Relaxed structures: SnGeS2

Sheets with different numbers of (001) layers were taken from layered SnGeS2, stacked as in the bulk. Indices refer to the conventional cell of the ordered crystal (Pmc21). Each sheet stands free in vacuum, and its atoms and in-plane lattice relaxed.

A sheet of SnGeS2 (Pmc21), 1 layer, relaxed in rVV10:
4
Lattice="3.9225 0 0 0 4.3601 0 0 0 15.8591" pbc="T T F"
Ge 0 0.487 6.524
S 1.961 3.217 6.707
S 0 0.923 8.92
Sn 1.961 2.756 9.287

A sheet of SnGeS2 (Pmc21), 2 layers, relaxed in rVV10:
8
Lattice="3.9037 0 0 0 4.4062 0 0 0 21.4191" pbc="T T F"
Ge 0 0.539 6.529
S 1.952 3.322 6.691
S 0 0.994 8.942
Sn 1.952 2.811 9.295
Ge 0 3.888 12.047
S 1.952 1.086 12.278
S 0 3.399 14.468
Sn 1.952 1.587 14.865

A sheet of SnGeS2 (Pmc21), 3 layers, relaxed in rVV10:
12
Lattice="3.898 0 0 0 4.4239 0 0 0 26.9791" pbc="T T F"
Ge 0 0.505 6.531
S 1.949 3.306 6.692
S 0 0.968 8.945
Sn 1.949 2.785 9.298
Ge 0 3.913 12.041
S 1.949 1.083 12.265
S 0 3.413 14.483
Sn 1.949 1.619 14.877
Ge 0 0.495 17.607
S 1.949 3.312 17.839
S 0 0.988 20.03
Sn 1.949 2.8 20.426

A sheet of SnGeS2 (Pmc21), 5 layers, relaxed in rVV10:
20
Lattice="3.8938 0 0 0 4.4362 0 0 0 38.0992" pbc="T T F"
Ge 0 0.509 6.534
S 1.947 3.322 6.695
S 0 0.976 8.948
Sn 1.947 2.794 9.3
Ge 0 3.94 12.041
S 1.947 1.097 12.265
S 0 3.436 14.485
Sn 1.947 1.641 14.879
Ge 0 0.473 17.6
S 1.947 3.314 17.824
S 0 0.976 20.045
Sn 1.947 2.77 20.44
Ge 0 3.939 23.162
S 1.947 1.099 23.386
S 0 3.437 25.605
Sn 1.947 1.642 26
Ge 0 0.5 28.728
S 1.947 3.328 28.96
S 0 0.998 31.151
Sn 1.947 2.81 31.546
